Relaxed structures: ScAg

In ScAg, every Ag atom was replaced by Cu, Ru or Cd. Each began in the structure of ScAg, and the atoms and the lattice relaxed within its symmetry.

ScAg (Pm-3m), relaxed in AM05 (SIESTA):
{"group": "Pm-3m", "cell": {"a": 3.377}, "sites": [["Ag", "1a", 0, 0, 0], ["Sc", "1b", 0.5, 0.5, 0.5]]}

ScCd (Pm-3m), relaxed in AM05 (SIESTA):
{"group": "Pm-3m", "cell": {"a": 3.469}, "sites": [["Cd", "1a", 0, 0, 0], ["Sc", "1b", 0.5, 0.5, 0.5]]}

ScRu (Pm-3m), held on the lattice of ScAg, relaxed in PBEsol (VASP):
{"group": "Pm-3m", "cell": {"a": 3.383}, "sites": [["Ru", "1a", 0, 0, 0], ["Sc", "1b", 0.5, 0.5, 0.5]]}

ScRu (Pm-3m), held on the lattice of ScAg, relaxed in PBE (Quantum ESPRESSO):
{"group": "Pm-3m", "cell": {"a": 3.436}, "sites": [["Ru", "1a", 0, 0, 0], ["Sc", "1b", 0.5, 0.5, 0.5]]}

ScRu (Pm-3m), held on the lattice of ScAg, relaxed in r2SCAN (VASP):
{"group": "Pm-3m", "cell": {"a": 3.419}, "sites": [["Ru", "1a", 0, 0, 0], ["Sc", "1b", 0.5, 0.5, 0.5]]}

ScRu (Pm-3m), held on the lattice of ScAg, relaxed in AM05 (SIESTA):
{"group": "Pm-3m", "cell": {"a": 3.377}, "sites": [["Ru", "1a", 0, 0, 0], ["Sc", "1b", 0.5, 0.5, 0.5]]}
